Relaxed structures: Ta3AlC2

In Ta3AlC2, every Ta atom was replaced by Ti, Nb or W. Each began in the structure of Ta3AlC2, and the atoms and the lattice relaxed within its symmetry.

W3AlC2 (P63/mmc), relaxed in PBE:
{"group": "P6_3/mmc", "cell": {"a": 3.057, "c": 18.67}, "sites": [["Al", "2b", 0, 0, 0.25], ["C", "4f", "1/3", "2/3", 0.0696], ["W", "2a", 0, 0, 0], ["W", "4f", "1/3", "2/3", 0.6317]]}

W3AlC2 (P63/mmc), held on the lattice of Ta3AlC2, relaxed in PBE:
{"group": "P6_3/mmc", "cell": {"a": 3.101, "c": 19.259}, "sites": [["Al", "2b", 0, 0, 0.25], ["C", "4f", "1/3", "2/3", 0.0684], ["W", "2a", 0, 0, 0], ["W", "4f", "1/3", "2/3", 0.6285]]}
